Relaxed structures: SnGeTe2

Biaxial strain was applied to SnGeTe2 in the (100) plane. Positive strain is tensile. Indices refer to the conventional cell of the ordered crystal (Cm). On the cubic axes of the simpler crystal in which Ge and Sn aren't told apart, (100) is of the type {111}. The atoms and the rest of the lattice relaxed, so that the only stress is the imposed one.

SnGeTe2 (Cm), -0.5% biaxial strain in the (100) plane, relaxed in LDA (VASP) (doubtful):
{"group": "Cm", "cell": {"a": 7.446, "b": 4.254, "c": 7.447, "beta": 109.43}, "sites": [["Ge", "2a", 0.4932, 0, 0.4907], ["Sn", "2a", 0.4894, 0.5, 0.9912], ["Te", "2a", 0.2207, 0, 0.7307], ["Te", "2a", 0.2336, 0.5, 0.2663]]}

SnGeTe2 (Cm), -1% biaxial strain in the (100) plane, relaxed in LDA (VASP) (doubtful):
{"group": "Cm", "cell": {"a": 7.485, "b": 4.233, "c": 7.409, "beta": 109.16}, "sites": [["Ge", "2a", 0.4956, 0, 0.4935], ["Sn", "2a", 0.4912, 0.5, 0.9939], ["Te", "2a", 0.2187, 0, 0.7281], ["Te", "2a", 0.2316, 0.5, 0.2636]]}

SnGeTe2 (Cm), -1.5% biaxial strain in the (100) plane, relaxed in LDA (VASP) (doubtful):
{"group": "Cm", "cell": {"a": 7.518, "b": 4.212, "c": 7.372, "beta": 108.82}, "sites": [["Ge", "2a", 0.4972, 0, 0.4972], ["Sn", "2a", 0.4926, 0.5, 0.9974], ["Te", "2a", 0.2174, 0, 0.7246], ["Te", "2a", 0.2299, 0.5, 0.2598]]}

SnGeTe2 (Cm), -1.5% biaxial strain in the (100) plane, other dimensions held, relaxed in LDA (VASP) (doubtful):
{"group": "Cm", "cell": {"a": 7.392, "b": 4.212, "c": 7.372, "beta": 109.23}, "sites": [["Ge", "2a", 0.4897, 0, 0.4904], ["Sn", "2a", 0.4873, 0.5, 0.9911], ["Te", "2a", 0.2235, 0, 0.7305], ["Te", "2a", 0.2365, 0.5, 0.267]]}
